Relaxed structures: LiNbO3

Films of LiNbO3 with (11-20) faces were cut to different thicknesses. Each has the bulk's composition, and bare surfaces. The in-plane lattice was held at the bulk's, and all atoms relaxed.

The (11-20) surface of LiNbO3 (R-3), 5.2 Å film, relaxed in PBEsol (VASP):
20
Lattice="7.6302 0 0 -0.5626 5.5623 0 0 0 17.6516" pbc="T T F"
O 0.694 0.463 6.607
O 5.516 2.691 6.605
Li -0.11 2.181 6.803
O 3.589 0.07 6.943
Li 6.307 4.532 7.146
Nb 4.597 1.564 7.679
O 0.602 3.717 7.949
Nb 1.305 5.493 7.857
O 6.013 0.379 8.231
O 2.764 1.952 8.332
O 0.77 0.829 9.32
O 5.151 2.403 9.421
O 2.369 4.627 9.702
Nb 1.666 2.851 9.795
Nb 6.567 1.218 9.973
Li 4.294 3.812 10.505
O -0.055 2.712 10.709
Li 3.644 0.601 10.849
O 5.648 0.09 11.047
O 2.84 2.318 11.045

The (11-20) surface of LiNbO3 (R-3), 7.8 Å film, relaxed in PBEsol (VASP):
30
Lattice="7.6302 0 0 -0.5626 5.5623 0 0 0 20.248" pbc="T T F"
Li 6.684 3.552 6.021
O 5.433 2.178 6.145
O 0.827 4.215 6.156
O 2.808 1.047 7.083
O 3.942 4.764 7.244
Nb 4.718 1.171 7.424
Nb 2.007 4.634 7.429
Li 0.985 1.43 7.959
O 6.609 0.902 8.327
O 1.749 3.109 8.593
O 1.158 5.472 9.07
O 4.456 1.944 9.179
O 6.56 3.634 9.673
Li 2.579 1.82 9.942
Nb 6.348 1.617 10.056
Nb 0.72 3.945 10.192
Li 4.489 3.743 10.306
O 0.508 1.929 10.575
O 2.612 3.618 11.069
O 5.909 0.09 11.178
O 5.319 2.454 11.655
O 0.459 4.661 11.921
Li 6.082 4.133 12.289
Nb 5.06 0.928 12.819
Nb 2.35 4.392 12.824
O 3.126 0.798 13.004
O 4.259 4.515 13.165
O 6.241 1.347 14.092
O 1.634 3.385 14.103
Li 0.384 2.01 14.227

The (11-20) surface of LiNbO3 (R-3), 10.4 Å film, relaxed in PBEsol (VASP):
40
Lattice="7.6302 0 0 -0.5626 5.5623 0 0 0 22.8443" pbc="T T F"
Li 6.691 3.548 6.053
O 0.842 4.213 6.131
O 5.427 2.183 6.172
O 2.807 1.041 7.059
O 3.941 4.767 7.271
Nb 4.695 1.177 7.441
Nb 2.005 4.621 7.421
Li 1.022 1.416 7.966
O 6.609 0.893 8.341
O 1.709 3.09 8.571
O 1.136 5.468 9.04
O 4.44 1.944 9.206
O 6.551 3.608 9.541
Nb 6.302 1.6 10.046
Nb 0.665 3.923 10.116
Li 2.654 1.719 10.234
Li 4.566 3.88 10.303
O 0.453 1.933 10.698
O 2.59 3.645 11.023
O 5.778 0.144 11.131
O 5.386 2.637 11.713
O 0.381 4.699 11.822
O 3.081 0.848 12.146
Li 6.035 4.464 12.541
Li 0.88 1.062 12.61
Nb 2.306 4.42 12.729
Nb 4.862 1.182 12.798
O 4.05 4.736 13.303
O 6.724 0.837 13.639
O 1.835 2.876 13.804
O 1.262 5.254 14.273
O 4.555 1.889 14.503
Li 2.512 1.365 14.878
Nb 6.469 1.604 15.404
Nb 0.966 3.722 15.424
O 6.66 3.577 15.573
O 0.727 1.74 15.785
O 5.737 0.599 16.672
O 2.129 4.13 16.713
Li 3.91 4.796 16.792
